Relaxed structures: TaInSe2

Films of TaInSe2 with (11-20) faces were cut to different thicknesses. Each has the bulk's composition, and bare surfaces. Indices refer to the conventional cell of the ordered crystal (P-6m2). The in-plane lattice was held at the bulk's, and all atoms relaxed.

The (11-20) surface of TaInSe2 (P-6m2), 6.8 Å film, relaxed in PBEsol (GPAW):
16
Lattice="9.2197 0 0 0 5.8702 0 0 0 18.0895" pbc="T T F"
Se 2.802 4.917 6.379
Se 6.418 4.917 6.379
Ta 4.61 3.334 6.891
In 0 1.818 7.429
In 0 4.753 7.439
Se 2.903 1.9 8.136
Se 6.316 1.9 8.136
Ta 4.61 5.814 8.205
Ta 4.61 2.878 9.885
Se 2.903 4.835 9.953
Se 6.316 4.835 9.953
In 0 1.818 10.65
In 0 4.753 10.661
Ta 4.61 0.399 11.198
Se 2.802 1.982 11.71
Se 6.418 1.982 11.71

The (11-20) surface of TaInSe2 (P-6m2), 8.5 Å film, relaxed in PBEsol (GPAW):
20
Lattice="9.2197 0 0 0 5.8702 0 0 0 19.786" pbc="T T F"
Se 2.832 5.037 6.274
Se 6.388 5.037 6.274
Ta 4.61 3.473 6.881
In 0 4.644 7.008
Se 2.94 1.997 8.153
Se 6.279 1.997 8.153
Ta 4.61 0.002 8.261
In 0 1.524 8.267
Ta 4.61 3.093 9.893
In 0 4.09 9.893
Se 2.844 4.986 9.893
Se 6.376 4.986 9.893
Ta 4.61 0.002 11.525
In 0 1.524 11.519
Se 2.94 1.997 11.633
Se 6.279 1.997 11.633
In 0 4.644 12.778
Ta 4.61 3.473 12.905
Se 2.832 5.037 13.512
Se 6.388 5.037 13.512
